Relaxed structures: Rb2NiTe2

Shear strain was applied to Rb2NiTe2 between [100] and [010]. The strain is the decrease of the right angle between them, in hundredths of a radian. Indices refer to the conventional cell of the ordered crystal (Immm). Only the atoms relaxed in the strained cells.

Rb2NiTe2 (Immm), +1.5% shear strain between [100] and [010], relaxed in PBE:
{"group": "C2/m", "cell": {"a": 9.015, "b": 10.91, "c": 3.91, "beta": 114.84}, "sites": [["Ni", "2a", 0, 0, 0], ["Rb", "4h", 0, 0.3023, 0.5], ["Te", "4i", 0.2025, 0, 0.6977]]}

Rb2NiTe2 (Immm), +3% shear strain between [100] and [010], relaxed in PBE:
{"group": "C2/m", "cell": {"a": 8.962, "b": 10.91, "c": 3.91, "beta": 114.14}, "sites": [["Ni", "2a", 0, 0, 0], ["Rb", "4h", 0, 0.302, 0.5], ["Te", "4i", 0.2025, 0, 0.6929]]}

Rb2NiTe2 (Immm), +4.5% shear strain between [100] and [010], relaxed in PBE:
{"group": "C2/m", "cell": {"a": 8.91, "b": 10.91, "c": 3.911, "beta": 113.43}, "sites": [["Ni", "2a", 0, 0, 0], ["Rb", "4h", 0, 0.3017, 0.5], ["Te", "4i", 0.2026, 0, 0.6881]]}
